Relaxed structures: Sr2Pd3AlSi4

One point defect at a time was put into Sr2Pd3AlSi4: Si-on-Pd antisite (5-fold site); Al interstitial. The perfect cell has 30 atoms. Its lattice was held, and the atoms relaxed.

Sr2Pd3AlSi4 (P-4m2), relaxed in r2SCAN:
{"group": "P-4m2", "cell": {"a": 4.224, "c": 10.453}, "sites": [["Al", "1b", 0.5, 0.5, 0], ["Pd", "1a", 0, 0, 0], ["Pd", "2g", 0, 0.5, 0.3802], ["Si", "1c", 0.5, 0.5, 0.5], ["Si", "1d", 0, 0, 0.5], ["Si", "2g", 0, 0.5, 0.1391], ["Sr", "2g", 0, 0.5, 0.7446]]}

Sr2Pd3AlSi4 (P-4m2), relaxed in PBEsol:
{"group": "P-4m2", "cell": {"a": 4.194, "c": 10.364}, "sites": [["Al", "1b", 0.5, 0.5, 0], ["Pd", "1a", 0, 0, 0], ["Pd", "2g", 0, 0.5, 0.3795], ["Si", "1c", 0.5, 0.5, 0.5], ["Si", "1d", 0, 0, 0.5], ["Si", "2g", 0, 0.5, 0.1409], ["Sr", "2g", 0, 0.5, 0.7447]]}

A neutral Si-on-Pd antisite (5-fold site) in Sr2Pd3AlSi4 (P-4m2), 30-atom cell, relaxed in r2SCAN:
30
Lattice="4.2243 4.2243 0 -8.4487 4.2243 0 0 0 10.4531" pbc="T T T"
Al -2.198 2.093 0.005
Al -6.25 6.356 0.005
Si -6.324 4.227 1.437
Si -2.124 4.222 1.437
Si 2.112 4.224 1.477
Sr 0 2.112 2.581
Sr -4.231 2.115 2.681
Sr -4.218 6.333 2.681
Pd -2.071 4.192 3.963
Pd -6.378 4.256 3.963
Pd 2.112 4.224 4.065
Si -4.224 4.224 5.188
Si -2.112 6.337 5.198
Si 0.027 0.095 5.257
Si -2.017 2.139 5.252
Si 2.017 2.086 5.252
Si -0.027 4.129 5.257
Pd 0.019 6.321 6.42
Pd -4.244 6.352 6.42
Si 0 2.112 6.69
Sr -6.336 4.224 7.763
Sr -2.113 4.225 7.763
Sr 2.112 4.224 7.755
Si -4.242 2.131 8.948
Si -4.207 6.317 8.948
Si 0 2.112 9.143
Pd -4.224 4.224 10.413
Pd 0.03 4.299 10.43
Al -2.112 6.337 10.433
Pd -4.254 8.374 10.43

A neutral Si-on-Pd antisite (5-fold site) in Sr2Pd3AlSi4 (P-4m2), 30-atom cell, relaxed in PBEsol:
30
Lattice="4.1935 4.1935 0 -8.387 4.1935 0 0 0 10.3638" pbc="T T T"
Al -2.188 2.077 0.009
Al -6.199 6.31 0.009
Si -6.281 4.196 1.443
Si -2.106 4.191 1.443
Si 2.097 4.194 1.486
Sr 0 2.097 2.561
Sr -4.202 2.103 2.653
Sr -4.185 6.284 2.653
Pd -6.329 4.223 3.922
Pd -2.058 4.164 3.922
Pd 2.097 4.194 4.008
Si -4.194 4.194 5.141
Si 0.02 0.071 5.205
Si -2.027 2.118 5.201
Si 2.027 2.076 5.201
Si -0.02 4.122 5.205
Si -2.097 6.29 5.153
Pd -4.207 6.3 6.381
Pd 0.013 6.28 6.381
Si 0 2.097 6.634
Sr -6.299 4.203 7.693
Sr -2.088 4.184 7.693
Sr 2.097 4.194 7.686
Si -4.216 2.12 8.855
Si -4.171 6.267 8.855
Si 0 2.097 9.067
Pd -4.194 4.194 10.327
Pd 0.025 4.266 10.344
Al -2.097 6.29 10.345
Pd -4.218 8.314 10.344

A neutral Al interstitial in Sr2Pd3AlSi4 (P-4m2), 30-atom cell, relaxed in r2SCAN:
31
Lattice="4.2243 4.2243 0 -8.4487 4.2243 0 0 0 10.4531" pbc="T T T"
Al -1.93 2.014 0.009
Pd 0.126 0.46 0.2
Pd -1.286 6.037 0.245
Si -6.166 3.966 1.433
Si 2.307 4.002 1.459
Si -2.048 4.088 1.475
Sr 0.109 2.025 2.725
Sr 0.227 6.16 2.739
Sr -4.106 6.157 2.836
Pd -6.199 4.072 3.92
Pd -1.962 4.065 3.99
Pd 2.243 4.069 3.983
Si -1.981 1.959 5.239
Si -4.113 3.915 5.196
Si 0.139 4.105 5.246
Si -8.295 4.205 5.171
Si -6.38 6.153 5.185
Si -1.854 6.201 5.182
Pd -4.156 6.149 6.145
Pd 0.091 2.016 6.508
Pd 0.175 6.17 6.545
Sr -6.41 3.891 7.742
Sr 2.303 4.123 7.757
Sr -1.953 4.18 7.769
Si -4.45 5.892 8.457
Si -3.936 2.114 8.945
Si 0.152 2.13 8.898
Pd -4.167 4.256 10.408
Al -6.183 6.121 10.377
Al -3.479 6.665 10.393
Al 0.231 4.077 10.451

A neutral Al interstitial in Sr2Pd3AlSi4 (P-4m2), 30-atom cell, relaxed in PBEsol:
31
Lattice="4.1935 4.1935 0 -8.387 4.1935 0 0 0 10.3638" pbc="T T T"
Al -1.934 2.01 0.013
Al 0.231 4.036 0
Pd 0.112 0.462 0.194
Pd -1.264 5.99 0.24
Si -6.113 3.937 1.444
Si 2.297 3.977 1.469
Si -2.046 4.073 1.48
Sr 0.115 2.009 2.71
Sr 0.222 6.122 2.729
Sr -4.077 6.119 2.811
Pd -6.152 4.046 3.891
Pd -1.944 4.038 3.94
Pd 2.225 4.047 3.934
Si -4.069 3.912 5.146
Si -8.244 4.152 5.122
Si -6.307 6.123 5.137
Si -1.863 6.15 5.134
Si -1.965 1.948 5.189
Si 0.139 4.071 5.195
Pd -4.118 6.108 6.115
Pd 0.096 1.993 6.439
Pd 0.168 6.13 6.472
Sr -6.374 3.856 7.675
Sr -1.931 4.149 7.701
Sr 2.286 4.088 7.696
Si -4.429 5.818 8.39
Si -3.916 2.114 8.839
Si 0.149 2.101 8.799
Pd -4.119 4.205 10.324
Al -6.146 6.077 10.302
Al -3.453 6.616 10.316
